Computed properties of TaMnGe4 (C2/m)

The starting structure is that of MoGe2 (I4/mmm), with Mo replaced by equal parts of Ta and Mn in one ordered arrangement.

Method
We optimised the atoms and lattice with plane-wave PBEsol in GPAW, keeping the symmetry.

Computing times, on virtual CPUs of a shared server
Method | k-points | One run
PBEsol (GPAW) | 11×11×6 | 3.2 min on 8 CPUs
One run is the wall time to compute the 6-atom cell from scratch, at fixed geometry with those k-points, plus any analysis of its bands, orbitals and charges, which differs between methods.

The density of states is a broadened average over interpolated bands, and can be 20% or more from the value at the Fermi level itself. The formation energy's elemental references include antiferromagnetic fcc Mn. Bulk TaMnGe4 was computed with parallel spins. At its relaxed geometry under PBEsol, one antiparallel start ends about 90 meV per magnetic atom higher, and no other order was tried.

Structure
The crystal is monoclinic (C2/m). Its primitive cell in extended XYZ format, in Å:
6
Lattice="4.4245 -1.6587 0.0527 4.4245 1.6587 0.0527 -2.4267 0 6.0106" pbc="T T T"
Mn -1.213 0 3.005
Ge 4.975 0 2.128
Ge 2.533 0 1.119
Ge 3.889 0 4.997
Ge 1.447 0 3.988
Ta 0 0 0

Properties
Property | PBEsol
Formation energy (eV/atom) | −0.128
Spin moment per atom (μB) | 0.18
Volume per atom (Å³) | 14.77
Density of states at E_F (states/eV per atom) | 0.40

It has no band gap in PBEsol, and the states at the Fermi level are mainly Mn d and Ta d. The machine-learned potential SevenNet-0 has no result, as its cell changes shape by over a third as it relaxes.